Relaxed structures: LaScSe2

Films of LaScSe2 with (11-20) faces were cut to different thicknesses. Each has the bulk's composition, and bare surfaces. Indices refer to the conventional cell of the ordered crystal (R-3m). The in-plane lattice was held at the bulk's, and all atoms relaxed.

LaScSe2 (R-3m), relaxed in r2SCAN:
{"group": "R-3m", "cell": {"a": 4.027, "c": 20.633}, "sites": [["La", "3a", 0, 0, 0], ["Sc", "3b", 0, 0, 0.5], ["Se", "6c", 0, 0, 0.2384]]}

The (11-20) surface of LaScSe2 (R-3m), 4.0 Å film, relaxed in r2SCAN:
8
Lattice="7.2599 0.003 0 -2.2367 6.6071 0 0 0 14.9873" pbc="T T F"
Se 1.485 1.518 6.288
Se 3.538 5.092 6.288
La -1.118 3.304 6.694
Sc 3.63 0.001 7.138
Sc 2.512 3.305 7.85
La 0 0 8.294
Se 4.656 1.788 8.699
Se 0.367 4.822 8.699

The (11-20) surface of LaScSe2 (R-3m), 4.0 Å film, relaxed in PBEsol:
8
Lattice="7.1506 -0.003 0 -2.2084 6.5235 0 0 0 14.9873" pbc="T T F"
Se 1.433 1.495 6.297
Se 3.509 5.026 6.297
La -1.104 3.262 6.669
Sc 3.575 -0.001 7.132
Sc 2.471 3.26 7.856
La 0 0 8.319
Se 4.614 1.764 8.69
Se 0.329 4.756 8.69

The (11-20) surface of LaScSe2 (R-3m), 7.9 Å film, relaxed in r2SCAN:
16
Lattice="7.2599 0.003 0 -2.2367 6.6071 0 0 0 18.9618" pbc="T T F"
Se 1.512 1.658 6.344
Se 3.511 4.952 6.344
La -1.118 3.304 6.578
Sc 3.63 0.001 6.903
La 0 0 8.393
Sc 2.512 3.305 8.387
Se 4.698 1.649 8.55
Se 0.325 4.961 8.55
Se 1.444 1.657 10.412
Se 3.579 4.953 10.412
Sc 3.63 0.001 10.575
La -1.118 3.304 10.568
Sc 2.512 3.305 12.059
La 0 0 12.384
Se 4.629 1.648 12.618
Se 0.394 4.962 12.618

The (11-20) surface of LaScSe2 (R-3m), 7.9 Å film, relaxed in PBEsol:
16
Lattice="7.1506 -0.003 0 -2.2084 6.5235 0 0 0 18.9618" pbc="T T F"
Se 1.487 1.65 6.366
Se 3.455 4.871 6.366
La -1.104 3.262 6.621
Sc 3.575 -0.001 6.927
La 0 0 8.391
Sc 2.471 3.26 8.41
Se 4.634 1.628 8.571
Se 0.308 4.893 8.571
Se 1.412 1.631 10.391
Se 3.53 4.889 10.391
Sc 3.575 -0.001 10.551
La -1.104 3.262 10.571
Sc 2.471 3.26 12.034
La 0 0 12.341
Se 4.559 1.609 12.596
Se 0.383 4.911 12.596

The (11-20) surface of LaScSe2 (R-3m), 11.9 Å film, relaxed in r2SCAN:
24
Lattice="7.2599 0.003 0 -2.2367 6.6071 0 0 0 22.9363" pbc="T T F"
Se 1.497 1.641 6.319
Se 3.526 4.97 6.319
La -1.118 3.304 6.54
Sc 3.63 0.001 6.845
Sc 2.512 3.305 8.288
La 0 0 8.371
Se 4.703 1.649 8.492
Se 0.32 4.961 8.492
Sc 3.63 0.001 10.388
Se 1.494 1.745 10.434
Se 3.529 4.866 10.434
La -1.118 3.304 10.462
La 0 0 12.475
Se 4.648 1.562 12.502
Sc 2.512 3.305 12.549
Se 0.376 5.048 12.502
Se 1.438 1.658 14.444
Se 3.585 4.952 14.444
Sc 3.63 0.001 14.648
La -1.118 3.304 14.566
Sc 2.512 3.305 16.091
La 0 0 16.397
Se 4.644 1.666 16.617
Se 0.379 4.944 16.617

The (11-20) surface of LaScSe2 (R-3m), 11.9 Å film, relaxed in PBEsol:
24
Lattice="7.1506 -0.003 0 -2.2084 6.5235 0 0 0 22.9363" pbc="T T F"
Se 1.461 1.621 6.374
Se 3.481 4.899 6.374
La -1.104 3.262 6.596
Sc 3.575 -0.001 6.893
Sc 2.471 3.26 8.336
La 0 0 8.43
Se 4.639 1.63 8.534
Se 0.304 4.891 8.534
Sc 3.575 -0.001 10.405
Se 1.474 1.73 10.445
Se 3.469 4.79 10.445
La -1.104 3.262 10.5
La 0 0 12.436
Se 4.573 1.529 12.491
Sc 2.471 3.26 12.531
Se 0.369 4.992 12.491
Se 1.408 1.629 14.403
Se 3.534 4.891 14.403
La -1.104 3.262 14.507
Sc 3.575 -0.001 14.6
Sc 2.471 3.26 16.044
La 0 0 16.34
Se 4.585 1.638 16.563
Se 0.357 4.883 16.563

The (11-20) surface of LaScSe2 (R-3m), 15.9 Å film, relaxed in r2SCAN:
32
Lattice="7.2599 0.003 0 -2.2367 6.6071 0 0 0 26.9108" pbc="T T F"
Se 1.502 1.645 6.287
Se 3.522 4.965 6.287
La -1.118 3.304 6.526
Sc 3.63 0.001 6.821
La 0 0 8.329
Sc 2.512 3.305 8.263
Se 4.697 1.645 8.472
Se 0.327 4.965 8.472
Sc 3.63 0.001 10.412
Se 1.484 1.728 10.405
Se 3.539 4.883 10.405
La -1.118 3.304 10.458
Sc 2.512 3.305 12.444
La 0 0 12.452
Se 4.655 1.569 12.459
Se 0.368 5.041 12.459
Sc 3.63 0.001 14.467
Se 1.487 1.737 14.452
La -1.118 3.304 14.459
Se 3.536 4.873 14.452
La 0 0 16.453
Se 4.657 1.579 16.506
Sc 2.512 3.305 16.499
Se 0.366 5.031 16.506
Se 1.445 1.662 18.439
Se 3.578 4.948 18.439
Sc 3.63 0.001 18.648
La -1.118 3.304 18.581
Sc 2.512 3.305 20.09
La 0 0 20.385
Se 4.64 1.662 20.624
Se 0.383 4.948 20.624

The (11-20) surface of LaScSe2 (R-3m), 15.9 Å film, relaxed in PBEsol:
32
Lattice="7.1506 -0.003 0 -2.2084 6.5235 0 0 0 26.9108" pbc="T T F"
Se 1.468 1.629 6.367
Se 3.474 4.891 6.367
La -1.104 3.262 6.609
Sc 3.575 -0.001 6.894
Sc 2.471 3.26 8.346
La 0 0 8.411
Se 4.632 1.625 8.541
Se 0.311 4.896 8.541
Se 1.457 1.706 10.438
Se 3.486 4.814 10.438
Sc 3.575 -0.001 10.454
La -1.104 3.262 10.514
Sc 2.471 3.26 12.442
La 0 0 12.454
Se 4.585 1.542 12.477
Se 0.358 4.978 12.477
Se 1.462 1.717 14.434
Se 3.48 4.804 14.434
Sc 3.575 -0.001 14.469
La -1.104 3.262 14.457
La 0 0 16.396
Se 4.59 1.553 16.472
Sc 2.471 3.26 16.457
Se 0.352 4.968 16.472
Se 1.415 1.634 18.37
Se 3.527 4.886 18.37
La -1.104 3.262 18.5
Sc 3.575 -0.001 18.565
Sc 2.471 3.26 20.017
La 0 0 20.302
Se 4.578 1.63 20.544
Se 0.364 4.891 20.544
